Relaxed structures: Hf2Zr3O10

A uniaxial stress strained Hf2Zr3O10 along [0001]. Positive strain is tensile. Indices refer to the conventional cell of the ordered crystal (R-3m). On the cubic axes of the simpler crystal in which Zr and Hf aren't told apart, [0001] is of the type <111>. The atoms and the rest of the lattice relaxed, so that the only stress is the imposed one.

Hf2Zr3O10 (R-3m), -1% uniaxial strain along [0001], relaxed in PBE (VASP):
{"group": "R-3m", "cell": {"a": 3.62, "c": 43.726}, "sites": [["Hf", "6c", 0, 0, 0.3999], ["O", "6c", 0, 0, 0.0504], ["O", "6c", 0, 0, 0.1497], ["O", "6c", 0, 0, 0.2506], ["O", "6c", 0, 0, 0.3501], ["O", "6c", 0, 0, 0.4496], ["Zr", "3a", 0, 0, 0], ["Zr", "6c", 0, 0, 0.2003]]}

Hf2Zr3O10 (R-3m), -2% uniaxial strain along [0001], relaxed in PBE (VASP):
{"group": "R-3m", "cell": {"a": 3.634, "c": 43.284}, "sites": [["Hf", "6c", 0, 0, 0.3999], ["O", "6c", 0, 0, 0.0505], ["O", "6c", 0, 0, 0.1496], ["O", "6c", 0, 0, 0.2508], ["O", "6c", 0, 0, 0.35], ["O", "6c", 0, 0, 0.4497], ["Zr", "3a", 0, 0, 0], ["Zr", "6c", 0, 0, 0.2003]]}

Hf2Zr3O10 (R-3m), -3% uniaxial strain along [0001], relaxed in PBE (VASP):
{"group": "R-3m", "cell": {"a": 3.649, "c": 42.843}, "sites": [["Hf", "6c", 0, 0, 0.3999], ["O", "6c", 0, 0, 0.0507], ["O", "6c", 0, 0, 0.1495], ["O", "6c", 0, 0, 0.2509], ["O", "6c", 0, 0, 0.3498], ["O", "6c", 0, 0, 0.4499], ["Zr", "3a", 0, 0, 0], ["Zr", "6c", 0, 0, 0.2003]]}

Hf2Zr3O10 (R-3m), -3% uniaxial strain along [0001], other dimensions held, relaxed in PBE (VASP):
{"group": "R-3m", "cell": {"a": 3.606, "c": 42.843}, "sites": [["Hf", "6c", 0, 0, 0.3999], ["O", "6c", 0, 0, 0.0506], ["O", "6c", 0, 0, 0.1496], ["O", "6c", 0, 0, 0.2508], ["O", "6c", 0, 0, 0.3499], ["O", "6c", 0, 0, 0.4498], ["Zr", "3a", 0, 0, 0], ["Zr", "6c", 0, 0, 0.2003]]}
